Relaxed structures: K2TaBiO6

In K2TaBiO6 at 4 GPa, every Ta atom was replaced by V or Sb. Each began in the structure of K2TaBiO6, and the atoms and the lattice relaxed at 4 GPa within its symmetry.

K2VBiO6 (P4/mmm), at 4 GPa, relaxed in PBEsol (VASP):
{"group": "P4/mmm", "cell": {"a": 3.988, "c": 7.903}, "sites": [["Bi", "1b", 0, 0, 0.5], ["K", "2h", 0.5, 0.5, 0.2326], ["O", "2e", 0, 0.5, 0.5], ["O", "2f", 0, 0.5, 0], ["O", "2g", 0, 0, 0.2285], ["V", "1a", 0, 0, 0]]}

K2SbBiO6 (P4/mmm), at 4 GPa, relaxed in PBEsol (VASP):
{"group": "P4/mmm", "cell": {"a": 4.061, "c": 8.132}, "sites": [["Bi", "1b", 0, 0, 0.5], ["K", "2h", 0.5, 0.5, 0.2444], ["O", "2e", 0, 0.5, 0.5], ["O", "2f", 0, 0.5, 0], ["O", "2g", 0, 0, 0.2397], ["Sb", "1a", 0, 0, 0]]}
